Relaxed structures from a DFT study of interstitial Mo in Al2O3 (R-3c)

They can include metastable forms and reference structures, such as a clean host or a free molecule. Learned potentials proposed many of the starting structures, and made any amorphous part.

A periodic cell (Al32MoO48, charge +5, atomic moments summing to 0.9 μB), relaxed in r2SCAN:
81
Lattice="-4.7595 -8.2436 0 -9.5189 0 0 -4.7595 -2.7479 -8.6638" pbc="T T T"
Al -9.524 -8.274 -8.438
Al -11.939 -4.116 -8.438
Al -7.129 -4.102 -8.438
Al -14.291 -8.245 -8.186
O -8.743 -6.765 -7.671
O -11.026 -5.547 -7.67
O -8.826 -4.178 -7.67
O -8.605 -9.611 -7.571
O -11.151 -8.34 -7.551
O -6.257 -5.477 -7.551
O -13.556 -4.242 -7.571
O -11.185 -2.671 -7.551
O -6.432 -2.637 -7.571
O -13.333 -9.603 -7.533
O -15.946 -8.394 -7.532
O -13.593 -6.736 -7.532
Al -11.959 -6.887 -6.795
Al -7.115 -6.904 -6.794
Al -9.52 -2.7 -6.796
Al -4.771 -2.75 -6.772
Al -9.532 -5.496 -6.737
Al -16.687 -9.615 -6.258
Al -11.905 -9.634 -6.258
Al -14.28 -5.485 -6.258
O -15.021 -9.756 -5.416
O -10.292 -9.782 -5.409
O -12.619 -8.126 -5.415
O -7.889 -8.074 -5.38
O -15.231 -6.857 -5.415
O -10.318 -6.862 -5.441
O -12.583 -5.633 -5.38
O -7.955 -5.499 -5.443
O -10.32 -4.135 -5.441
O -5.439 -4.016 -5.409
O -8.122 -2.787 -5.382
O -12.861 -2.695 -5.409
Al -9.517 -8.42 -4.597
Al -14.291 -8.245 -4.585
Al -12.07 -4.048 -4.598
Al -7.007 -4.023 -4.598
Mo -9.531 -5.498 -4.327
Al -12.054 -6.972 -4.06
Al -6.992 -6.946 -4.06
Al -4.771 -2.75 -4.073
Al -9.544 -2.575 -4.06
O -10.94 -8.208 -3.277
O -6.479 -5.361 -3.278
O -11.173 -2.921 -3.278
O -6.201 -8.3 -3.249
O -13.623 -6.979 -3.25
O -8.741 -6.86 -3.216
O -11.107 -5.496 -3.215
O -8.744 -4.132 -3.217
O -3.831 -4.137 -3.243
O -6.443 -2.869 -3.243
O -8.769 -1.212 -3.249
O -4.041 -1.24 -3.242
Al -4.783 -5.51 -2.4
Al -7.156 -1.36 -2.4
Al -2.375 -1.38 -2.4
Al -9.541 -8.295 -1.863
Al -14.291 -8.245 -1.886
Al -9.531 -5.499 -1.923
Al -11.947 -4.091 -1.864
Al -7.103 -4.108 -1.863
O -12.63 -8.358 -1.087
O -7.877 -8.324 -1.107
O -5.506 -6.752 -1.087
O -12.805 -5.517 -1.107
O -5.469 -4.259 -1.126
O -7.912 -2.654 -1.107
O -3.116 -2.601 -1.126
O -10.457 -1.384 -1.087
O -5.729 -1.391 -1.125
O -10.236 -6.817 -0.988
O -8.037 -5.448 -0.989
O -10.319 -4.23 -0.988
Al -4.771 -2.75 -0.472
Al -11.933 -6.892 -0.219
Al -7.123 -6.879 -0.22
Al -9.539 -2.721 -0.22

A periodic cell (Al32MoO48, charge +6), relaxed in r2SCAN:
81
Lattice="-4.7595 -8.2436 0 -9.5189 0 0 -4.7595 -2.7479 -8.6638" pbc="T T T"
Al -9.571 -8.331 -8.52
Al -11.958 -4.082 -8.52
Al -7.085 -4.141 -8.522
Al -14.298 -8.265 -8.278
O -8.611 -9.628 -7.615
O -11.16 -8.34 -7.567
O -8.678 -6.902 -7.615
O -11.173 -5.571 -7.616
O -6.283 -5.511 -7.567
O -13.563 -4.266 -7.615
O -8.767 -4.076 -7.618
O -11.174 -2.699 -7.566
O -6.443 -2.657 -7.616
O -13.344 -9.606 -7.533
O -15.936 -8.421 -7.534
O -13.615 -6.767 -7.532
Mo -9.539 -5.515 -6.962
Al -4.78 -2.77 -6.871
Al -12.044 -6.991 -6.697
Al -7.013 -6.951 -6.698
Al -9.561 -2.611 -6.697
Al -11.898 -9.664 -6.263
Al -16.709 -9.644 -6.264
Al -14.29 -5.487 -6.265
O -10.26 -9.754 -5.453
O -10.34 -6.806 -5.459
O -8.024 -5.569 -5.46
O -10.255 -4.186 -5.462
O -5.512 -4.024 -5.454
O -12.849 -2.774 -5.455
O -15.046 -9.776 -5.384
O -12.618 -8.159 -5.385
O -7.887 -8.142 -5.367
O -15.232 -6.862 -5.385
O -12.638 -5.637 -5.368
O -8.095 -2.775 -5.369
Al -14.298 -8.264 -4.567
Al -9.547 -8.338 -4.595
Al -11.983 -4.1 -4.598
Al -7.094 -4.113 -4.595
Al -9.54 -5.518 -4.381
Al -4.782 -2.77 -4.309
Al -7.083 -6.957 -4.034
Al -12.012 -6.925 -4.035
Al -9.519 -2.668 -4.034
O -10.954 -8.229 -3.289
O -13.607 -7.001 -3.251
O -8.83 -6.871 -3.3
O -11.066 -5.452 -3.296
O -6.484 -5.387 -3.29
O -8.719 -4.226 -3.302
O -11.177 -2.936 -3.291
O -6.217 -8.298 -3.249
O -3.919 -4.064 -3.192
O -6.331 -2.867 -3.191
O -4.089 -1.378 -3.187
O -8.793 -1.249 -3.249
Al -4.816 -5.563 -2.441
Al -2.341 -1.405 -2.439
Al -7.181 -1.342 -2.44
Al -9.536 -5.521 -2.064
Al -14.297 -8.263 -1.906
Al -9.562 -8.228 -1.882
Al -7.181 -4.182 -1.883
Al -11.871 -4.147 -1.887
Al -4.778 -2.771 -1.78
O -12.634 -8.356 -1.11
O -7.897 -8.365 -1.127
O -5.535 -6.78 -1.11
O -12.826 -5.518 -1.127
O -5.508 -4.274 -1.139
O -7.897 -2.674 -1.128
O -3.111 -2.652 -1.141
O -10.445 -1.418 -1.113
O -5.717 -1.388 -1.139
O -10.259 -6.793 -1.015
O -8.075 -5.504 -1.015
O -10.28 -4.26 -1.015
Al -11.931 -6.88 -0.232
Al -7.163 -6.908 -0.233
Al -9.524 -2.765 -0.234

A periodic cell (Al32MoO48, charge +5, atomic moments summing to 0.9 μB), relaxed in r2SCAN:
81
Lattice="-4.7595 -8.2436 0 -9.5189 0 0 -4.7595 -2.7479 -8.6638" pbc="T T T"
Al -9.513 -2.755 -8.577
Al -9.52 -8.251 -8.42
Al -14.273 -8.176 -8.395
Al -7.086 -4.179 -8.4
Al -11.968 -4.146 -8.391
O -13.449 -9.666 -7.565
O -8.583 -9.646 -7.59
O -15.937 -8.355 -7.633
O -11.196 -8.349 -7.602
O -8.787 -6.751 -7.597
O -10.989 -5.506 -7.639
O -8.802 -4.163 -7.572
O -11.06 -2.688 -7.55
O -6.416 -2.638 -7.637
O -13.562 -6.754 -7.544
O -6.214 -5.5 -7.541
O -13.556 -4.243 -7.543
Al -7.125 -6.87 -6.726
Al -11.927 -6.85 -6.724
Al -4.773 -2.776 -6.726
Al -16.774 -9.566 -6.264
Al -11.788 -9.523 -6.295
Al -9.518 -5.634 -6.288
Al -14.292 -5.504 -6.125
Mo -9.504 -2.771 -6.037
O -10.211 -9.74 -5.458
O -7.895 -8.089 -5.451
O -10.483 -6.906 -5.456
O -12.668 -8.167 -5.423
O -15.22 -6.882 -5.375
O -12.637 -5.619 -5.376
O -7.893 -5.568 -5.422
O -10.353 -4.226 -5.389
O -5.502 -4.007 -5.38
O -12.801 -2.763 -5.421
O -7.847 -2.687 -5.394
O -15.191 -9.597 -5.331
Al -9.531 -8.244 -4.709
Al -14.28 -8.221 -4.49
Al -7.114 -4.169 -4.484
Al -11.962 -4.131 -4.486
Al -11.918 -6.863 -4.098
Al -7.135 -6.88 -4.094
Al -4.779 -2.76 -4.099
O -10.994 -8.26 -3.307
O -8.808 -6.973 -3.308
O -4.03 -1.262 -3.308
O -6.256 -8.231 -3.172
O -13.545 -6.989 -3.224
O -11.177 -5.417 -3.187
O -6.429 -5.401 -3.223
O -8.589 -4.135 -3.2
O -3.856 -4.111 -3.224
O -11.203 -2.878 -3.184
O -6.402 -2.845 -3.194
O -8.796 -1.243 -3.186
Al -9.53 -2.75 -2.585
Al -9.505 -5.537 -2.445
Al -4.768 -5.501 -2.422
Al -2.436 -1.38 -2.444
Al -7.126 -1.339 -2.436
Al -9.532 -8.244 -2.249
Al -14.26 -8.194 -1.896
Al -7.115 -4.173 -1.896
Al -11.962 -4.128 -1.896
O -7.979 -2.654 -1.15
O -5.464 -6.756 -1.072
O -12.846 -5.477 -1.078
O -8.102 -5.525 -1.053
O -5.504 -4.264 -1.079
O -10.211 -4.15 -1.145
O -10.387 -1.46 -1.143
O -12.59 -8.373 -1.04
O -8 -8.319 -1.026
O -10.229 -6.896 -1.025
O -3.122 -2.599 -1.05
O -5.591 -1.291 -1.027
Al -11.973 -6.812 -0.269
Al -7.065 -6.836 -0.278
Al -4.775 -2.842 -0.272
Al -9.523 -2.752 -0.03

A periodic cell (Al32MoO48, charge +3, atomic moments summing to 2.8 μB), relaxed in r2SCAN:
81
Lattice="-4.7595 -8.2436 0 -9.5189 0 0 -4.7595 -2.7479 -8.6638" pbc="T T T"
Al -14.276 -8.202 -8.413
Al -11.932 -4.073 -8.423
Al -7.107 -4.078 -8.415
O -11.052 -5.509 -7.654
O -8.79 -4.108 -7.653
O -13.314 -9.55 -7.561
O -8.756 -6.935 -7.552
O -13.59 -6.727 -7.573
O -6.208 -5.442 -7.563
O -13.544 -4.221 -7.566
O -11.199 -2.58 -7.561
O -8.708 -9.52 -7.547
O -15.941 -8.342 -7.548
O -11.02 -8.263 -7.54
O -6.396 -2.571 -7.547
Al -12 -6.824 -6.762
Al -7.014 -6.822 -6.724
Al -4.757 -2.805 -6.737
Al -9.52 -2.658 -6.723
Al -9.509 -8.263 -6.46
Al -16.582 -9.634 -6.208
Al -11.959 -9.639 -6.213
Al -14.265 -5.462 -6.236
Mo -9.511 -5.409 -6.227
O -14.973 -9.655 -5.401
O -10.228 -9.605 -5.407
O -7.988 -8.175 -5.404
O -12.604 -8.11 -5.424
O -15.172 -6.866 -5.4
O -12.572 -5.598 -5.417
O -5.464 -3.957 -5.396
O -10.325 -3.795 -5.36
O -12.843 -2.695 -5.41
O -8.067 -2.744 -5.398
O -10.375 -7.075 -5.328
O -7.69 -5.626 -5.345
Al -14.252 -8.215 -4.557
Al -11.91 -4.075 -4.542
Al -7.113 -4.071 -4.537
Al -9.5 -8.236 -4.156
Al -11.896 -6.862 -4.056
Al -4.735 -2.736 -4.057
Al -7.084 -6.814 -4.016
Al -9.518 -2.695 -4.035
O -13.543 -6.966 -3.272
O -11.128 -5.367 -3.275
O -3.804 -4.096 -3.269
O -6.392 -2.794 -3.255
O -6.224 -8.226 -3.247
O -6.383 -5.321 -3.237
O -8.581 -4.095 -3.244
O -11.171 -2.816 -3.204
O -8.778 -1.214 -3.231
O -10.984 -8.191 -3.127
O -8.732 -6.951 -3.149
O -4.037 -1.278 -3.14
Al -4.729 -5.468 -2.559
Al -9.503 -5.444 -2.382
Al -7.151 -1.349 -2.376
Al -2.358 -1.347 -2.364
Al -14.274 -8.225 -1.922
Al -11.87 -4.078 -1.922
Al -7.142 -4.077 -1.921
Al -9.514 -8.202 -1.716
O -5.515 -6.727 -1.138
O -12.787 -5.498 -1.149
O -10.242 -4.21 -1.071
O -5.454 -4.165 -1.142
O -7.876 -2.595 -1.092
O -10.437 -1.336 -1.061
O -12.654 -8.299 -1.033
O -7.844 -8.332 -1.042
O -10.224 -6.703 -1.023
O -8.022 -5.444 -1.036
O -3.106 -2.636 -1.029
O -5.717 -1.321 -1.037
Al -4.783 -2.673 -0.3
Al -7.138 -6.853 -0.244
Al -11.87 -6.83 -0.239
Al -9.516 -2.719 -0.25
Al -4.746 -5.466 -0.114

A periodic cell (Al32MoO48, charge -1, atomic moments summing to 0.8 μB), relaxed in r2SCAN:
81
Lattice="-4.7595 -8.2436 0 -9.5189 0 0 -4.7595 -2.7479 -8.6638" pbc="T T T"
Al -9.568 -8.323 -8.475
Al -11.893 -4.082 -8.46
Al -7.146 -4.103 -8.458
Al -14.387 -8.296 -8.283
O -13.348 -9.688 -7.604
O -8.61 -9.635 -7.595
O -11.209 -8.386 -7.619
O -8.986 -6.8 -7.627
O -13.528 -6.729 -7.621
O -11.017 -5.473 -7.62
O -6.134 -5.408 -7.571
O -8.783 -4.268 -7.607
O -13.516 -4.207 -7.611
O -11.145 -2.619 -7.605
O -6.41 -2.645 -7.612
O -15.451 -8.367 -6.823
Al -11.898 -6.883 -6.8
Al -4.762 -2.744 -6.785
Al -9.512 -2.794 -6.732
Al -7.004 -6.937 -6.414
Al -16.622 -9.633 -6.279
Al -11.908 -9.647 -6.296
Al -9.514 -5.552 -6.318
Al -14.246 -5.464 -6.29
O -10.255 -9.734 -5.452
O -12.661 -8.16 -5.467
O -10.467 -6.904 -5.46
O -12.619 -5.627 -5.467
O -10.23 -4.092 -5.467
O -12.826 -2.757 -5.47
O -7.882 -5.636 -5.421
O -5.486 -3.995 -5.449
O -8.033 -2.79 -5.446
O -14.984 -9.919 -5.302
O -7.88 -8.161 -5.346
O -15.157 -6.692 -5.218
Al -14.327 -8.294 -4.667
Al -11.886 -4.135 -4.735
Al -9.547 -8.252 -4.599
Al -7.133 -4.139 -4.598
Al -11.933 -6.911 -4.142
Al -9.498 -2.796 -4.078
Al -4.776 -2.749 -4.146
Al -7.154 -6.875 -3.975
O -3.874 -4.158 -3.353
O -10.995 -8.276 -3.311
O -6.226 -8.279 -3.274
O -13.564 -7.031 -3.289
O -8.806 -6.995 -3.272
O -11.166 -5.425 -3.336
O -8.576 -4.16 -3.303
O -11.222 -2.869 -3.347
O -6.408 -2.867 -3.285
O -8.789 -1.297 -3.254
O -4.047 -1.278 -3.289
O -6.454 -5.374 -3.234
Al -4.813 -5.531 -2.47
Al -9.514 -5.525 -2.383
Al -7.142 -1.39 -2.44
Al -2.39 -1.388 -2.436
Al -11.908 -4.15 -2.259
Al -14.278 -8.261 -1.967
Al -9.509 -8.293 -1.975
Al -7.172 -4.133 -1.937
O -12.999 -5.659 -1.252
O -10.118 -4.093 -1.347
O -10.211 -6.845 -1.197
O -3.203 -2.545 -1.168
O -12.627 -8.371 -1.118
O -7.871 -8.356 -1.126
O -5.573 -6.813 -1.13
O -8.082 -5.504 -1.092
O -5.528 -4.249 -1.137
O -7.841 -2.626 -1.12
O -10.452 -1.386 -1.12
O -5.696 -1.377 -1.12
Al -11.87 -6.841 -0.373
Al -7.196 -6.876 -0.269
Al -4.825 -2.768 -0.282
Al -9.473 -2.744 -0.295
Mo -11.844 -4.294 -0.028

A periodic cell (Al32MoO48, charge -4), relaxed in r2SCAN:
81
Lattice="-4.7595 -8.2436 0 -9.5189 0 0 -4.7595 -2.7479 -8.6638" pbc="T T T"
Mo -16.607 -6.973 -8.598
Al -9.585 -8.3 -8.42
Al -11.968 -4.073 -8.398
Al -7.131 -4.068 -8.381
Al -14.529 -8.134 -7.981
O -13.367 -9.626 -7.573
O -11.223 -8.333 -7.574
O -9.049 -6.737 -7.61
O -11.04 -5.429 -7.57
O -6.4 -2.577 -7.592
O -8.65 -9.605 -7.534
O -13.47 -6.677 -7.465
O -8.801 -4.227 -7.548
O -13.527 -4.143 -7.514
O -11.132 -2.609 -7.512
O -6.263 -5.293 -7.348
Al -11.87 -6.831 -6.714
Al -4.759 -2.7 -6.73
Al -9.478 -2.792 -6.593
Al -6.842 -6.973 -6.359
Al -16.594 -9.596 -6.266
Al -11.891 -9.604 -6.272
O -15.181 -8.396 -6.342
Al -9.468 -5.544 -6.257
Al -14.215 -5.396 -6.295
O -7.912 -2.789 -5.51
O -10.238 -9.685 -5.411
O -12.624 -8.148 -5.375
O -10.446 -6.895 -5.423
O -7.846 -5.688 -5.397
O -12.6 -5.589 -5.39
O -10.222 -4.157 -5.384
O -5.422 -3.928 -5.386
O -12.826 -2.708 -5.439
O -7.855 -8.159 -5.307
O -15.096 -6.558 -5.116
O -10.126 -1.86 -5.132
Al -14.349 -8.355 -4.692
Al -11.895 -4.09 -4.679
Al -7.063 -4.131 -4.676
Al -9.52 -8.22 -4.554
Al -11.943 -6.889 -4.077
Al -4.727 -2.726 -4.081
Al -7.121 -6.794 -3.929
Al -9.532 -2.885 -3.77
O -8.324 -4.231 -3.465
O -11.448 -2.732 -3.395
O -10.996 -8.265 -3.283
O -11.164 -5.421 -3.306
O -3.841 -4.141 -3.26
O -6.215 -8.242 -3.25
O -13.522 -7.008 -3.176
O -8.789 -6.972 -3.239
O -6.339 -5.361 -3.181
O -6.341 -2.802 -3.231
O -8.77 -1.28 -3.168
O -4.067 -1.228 -3.229
Al -4.742 -5.49 -2.398
Al -7.133 -1.369 -2.375
Al -2.419 -1.321 -2.374
Al -9.527 -5.507 -2.275
Al -11.707 -4.061 -2.188
O -9.876 -3.678 -2.147
Al -7.121 -4.111 -1.991
Al -9.529 -8.28 -1.944
Al -14.274 -8.231 -1.912
O -10.264 -6.884 -1.23
O -7.892 -8.301 -1.09
O -5.59 -6.787 -1.071
O -13.026 -5.634 -1.089
O -8.052 -5.445 -1.143
O -5.524 -4.204 -1.095
O -7.846 -2.631 -1.071
O -3.229 -2.476 -1.062
O -10.481 -1.34 -1.075
O -5.716 -1.348 -1.068
O -12.631 -8.341 -1.036
Al -9.645 -3.019 -0.517
Al -11.814 -6.777 -0.298
Al -7.251 -6.8 -0.241
Al -4.861 -2.722 -0.22

A periodic cell (Al32MoO48, charge +4, atomic moments summing to 1.9 μB), relaxed in r2SCAN:
81
Lattice="-4.7595 -8.2436 0 -9.5189 0 0 -4.7595 -2.7479 -8.6638" pbc="T T T"
Al -14.269 -8.197 -8.421
Al -11.92 -4.071 -8.426
Al -7.092 -4.075 -8.416
O -13.302 -9.538 -7.566
O -15.937 -8.353 -7.551
O -13.585 -6.725 -7.57
O -10.979 -5.526 -7.601
O -6.208 -5.442 -7.558
O -13.526 -4.229 -7.562
O -8.789 -4.115 -7.635
O -11.189 -2.59 -7.554
O -8.705 -9.513 -7.544
O -11.015 -8.261 -7.539
O -8.775 -6.893 -7.53
O -6.391 -2.57 -7.544
Al -7.003 -6.841 -6.754
Al -9.508 -2.617 -6.753
Al -12.008 -6.85 -6.745
Al -4.751 -2.81 -6.742
Al -9.51 -8.263 -6.461
Al -16.586 -9.64 -6.206
Al -11.951 -9.643 -6.211
Al -14.267 -5.461 -6.236
Mo -9.521 -5.36 -6.193
O -14.972 -9.681 -5.396
O -10.227 -9.595 -5.4
O -7.986 -8.172 -5.408
O -12.603 -8.114 -5.418
O -15.203 -6.86 -5.403
O -12.576 -5.604 -5.414
O -7.771 -5.622 -5.383
O -5.474 -3.956 -5.399
O -10.34 -3.863 -5.393
O -8.086 -2.752 -5.406
O -12.841 -2.702 -5.408
O -10.364 -7.045 -5.338
Al -14.259 -8.213 -4.557
Al -11.945 -4.085 -4.52
Al -7.106 -4.052 -4.53
Al -9.502 -8.238 -4.153
Al -4.739 -2.729 -4.055
Al -11.905 -6.863 -4.041
Al -7.094 -6.837 -4.019
Al -9.51 -2.671 -4.016
O -6.223 -8.235 -3.253
O -13.554 -6.963 -3.274
O -11.133 -5.368 -3.274
O -6.405 -5.323 -3.267
O -8.592 -4.092 -3.257
O -3.816 -4.095 -3.261
O -6.399 -2.792 -3.255
O -8.733 -6.948 -3.155
O -11.169 -2.828 -3.225
O -8.77 -1.21 -3.227
O -10.982 -8.187 -3.127
O -4.036 -1.278 -3.136
Al -4.748 -5.47 -2.564
Al -9.503 -5.446 -2.378
Al -2.353 -1.353 -2.369
Al -7.147 -1.343 -2.371
Al -14.271 -8.224 -1.92
Al -11.864 -4.086 -1.915
Al -7.146 -4.077 -1.92
Al -9.508 -8.199 -1.717
O -5.519 -6.723 -1.148
O -12.789 -5.492 -1.139
O -10.236 -4.208 -1.069
O -5.458 -4.165 -1.143
O -7.857 -2.599 -1.072
O -10.43 -1.337 -1.063
O -12.649 -8.298 -1.031
O -7.842 -8.338 -1.034
O -10.219 -6.703 -1.022
O -8.021 -5.443 -1.044
O -3.092 -2.634 -1.034
O -5.709 -1.323 -1.029
Al -7.136 -6.852 -0.251
Al -4.76 -2.677 -0.336
Al -11.867 -6.829 -0.244
Al -9.51 -2.717 -0.25
Al -4.752 -5.47 -0.116

A periodic cell (Al76MoO114, charge +4, atomic moments summing to 1.9 μB), relaxed in r2SCAN:
191
Lattice="7.1392 9.6176 4.3319 11.8987 -1.3739 -4.3319 -4.7595 10.9915 -4.3319" pbc="T T T"
O 7.865 8.127 -7.584
O 8.039 10.976 -7.582
O 5.479 9.673 -7.489
Al 7.161 9.595 -6.7
Al 7.126 6.866 -6.237
Al 9.527 10.998 -6.244
Al 4.75 10.987 -6.038
O 8.694 4.323 -5.396
O 6.206 5.492 -5.397
O 10.948 5.476 -5.434
O 4.027 6.751 -5.408
O 8.795 6.781 -5.412
O 1.648 8.347 -5.41
O 6.42 8.346 -5.398
O 11.183 8.354 -5.407
O 3.824 9.599 -5.363
O 8.601 9.625 -5.411
O 1.635 10.874 -5.401
O 6.424 10.879 -5.374
O 11.176 10.879 -5.416
O 4.021 12.498 -5.379
O 8.792 12.483 -5.416
O 10.977 13.744 -5.402
O 6.215 13.757 -5.411
O 8.793 15.007 -5.401
Al 4.764 8.217 -4.565
Al -0.003 8.252 -4.582
Al 9.526 8.266 -4.571
Al 2.349 12.372 -4.573
Al 7.157 12.386 -4.573
Al 11.887 12.367 -4.575
Al 7.064 4.131 -4.507
Al 11.929 4.176 -4.532
Al 9.51 16.476 -4.548
Al 4.742 5.5 -4.075
Al -2.38 9.634 -4.095
Al 2.362 9.601 -4.074
Al 7.162 9.613 -4.075
Al 11.883 9.617 -4.106
Al 9.523 13.746 -4.078
Al 4.749 13.768 -4.084
Al 11.953 1.399 -4.006
Al 9.515 5.551 -4.05
Al 11.913 17.803 -4.04
O 7.886 2.839 -3.275
O 10.429 4.123 -3.282
O -1.447 8.28 -3.261
O 5.495 9.491 -3.269
O 3.092 11.112 -3.272
O 12.601 11.097 -3.257
O 5.689 12.383 -3.274
O 10.254 17.769 -3.253
O 10.291 1.267 -3.174
O 12.636 2.888 -3.231
O 5.669 4.112 -3.236
O 3.098 5.378 -3.239
O 7.863 5.381 -3.234
O 12.627 5.402 -3.242
O 0.724 6.986 -3.246
O 5.485 6.976 -3.235
O 10.259 6.999 -3.246
O 3.297 8.231 -3.239
O 8.067 8.244 -3.237
O 12.855 8.266 -3.243
O 0.729 9.508 -3.235
O 10.252 9.509 -3.249
O -1.658 11.109 -3.242
O 7.879 11.11 -3.244
O 0.913 12.37 -3.24
O 10.442 12.373 -3.242
O -1.668 13.634 -3.245
O 3.097 13.641 -3.247
O 7.869 13.636 -3.242
O 12.636 13.616 -3.23
O 5.483 15.232 -3.24
O 10.254 15.232 -3.24
O 15.01 15.217 -3.243
O 8.066 16.495 -3.243
O 12.831 16.463 -3.235
O 8.04 0.012 -3.142
Al 4.759 10.991 -2.596
Al 4.742 2.744 -2.386
Al 9.519 2.773 -2.376
Al 14.288 2.758 -2.385
Al 2.374 6.865 -2.406
Al 7.138 6.874 -2.402
Al 11.884 6.87 -2.395
Al -2.379 6.99 -2.433
Al -0.009 10.992 -2.411
Al 9.53 10.994 -2.412
Al 14.162 10.993 -2.414
Al 2.366 15.13 -2.432
Al 7.141 15.129 -2.423
Al 11.895 15.103 -2.387
Al 9.49 19.215 -2.366
Al 4.752 -0.001 -1.913
Al 2.396 4.135 -1.909
Al 7.128 4.132 -1.893
Al 11.906 4.133 -1.895
Al 0.004 8.247 -1.934
Al 4.751 8.22 -1.94
Al 9.525 8.247 -1.926
Al 14.196 8.188 -1.897
Al 2.35 12.384 -1.949
Al 7.168 12.372 -1.95
Al 11.876 12.376 -1.92
Mo 16.651 12.464 -1.891
Al -0.007 16.469 -1.916
Al 4.758 16.515 -1.944
Al 9.519 16.479 -1.913
O 4.029 1.487 -1.075
O 1.437 2.716 -1.074
O 6.21 2.751 -1.084
O -0.651 3.964 -1.051
O 4.023 4.01 -1.069
O 8.786 4.019 -1.086
O 1.648 5.603 -1.072
O 6.401 5.618 -1.078
O 11.16 5.612 -1.084
O 15.924 5.634 -1.074
O 13.347 6.85 -1.067
O 3.829 6.874 -1.064
O 8.588 6.886 -1.08
O 1.636 8.111 -1.075
O 11.179 8.132 -1.089
O 6.388 8.156 -1.061
O 15.932 8.239 -1.085
O 3.986 9.727 -1.148
O 8.812 9.732 -1.083
O 13.557 9.724 -1.088
O 1.487 11.001 -1.057
O 6.24 10.967 -1.142
O 10.987 10.996 -1.077
O 8.787 12.249 -1.065
O 13.597 12.225 -1.089
O 4.044 12.295 -1.149
O 6.405 13.829 -1.069
O 11.173 13.845 -1.066
O 1.65 13.861 -1.073
O 8.594 15.104 -1.081
O 3.807 15.154 -1.102
O 1.638 16.392 -1.081
O 6.409 16.377 -1.092
O 4.022 17.988 -1.09
O 6.212 19.237 -1.086
O 15.812 10.792 -1.016
Al 4.736 13.814 -0.386
Al 2.345 9.575 -0.279
Al 7.191 9.609 -0.282
Al 2.401 1.367 -0.22
Al 4.754 5.492 -0.238
Al 9.511 5.509 -0.245
Al 11.88 9.609 -0.23
Al 9.524 13.734 -0.238
Al 2.387 17.863 -0.233
Al 4.754 10.986 -0.13
Al 2.387 6.864 0.248
Al 7.136 6.862 0.232
Al 16.664 9.585 0.173
Al 9.538 10.991 0.234
Al 7.174 15.14 0.209
Al 2.339 15.151 0.207
Al 4.747 2.752 0.252
Al 11.893 6.87 0.253
Al 14.234 10.969 0.301
O 3.299 13.691 1.04
O 5.476 15.077 1.006
O 5.476 4.235 1.087
O 3.303 5.51 1.103
O 8.057 5.506 1.075
O 5.492 6.748 1.081
O 10.241 6.766 1.076
O 3.107 8.386 1.1
O 7.833 8.369 1.088
O 12.628 8.359 1.08
O 10.433 9.616 1.084
O 5.551 9.685 1.109
O 7.849 10.845 1.09
O 12.606 10.879 1.09
O 3.247 10.95 1.12
O 5.5 12.303 1.129
O 10.225 12.475 1.103
O 8.044 13.749 1.087
Al 4.745 8.144 1.922
Al 9.535 8.239 1.92
Al 7.27 12.351 1.908
Al 4.757 10.938 2.191
Al 7.208 9.547 2.429
O 6.188 8.252 3.248
O 6.281 11.02 3.238
O 8.8 9.512 3.261
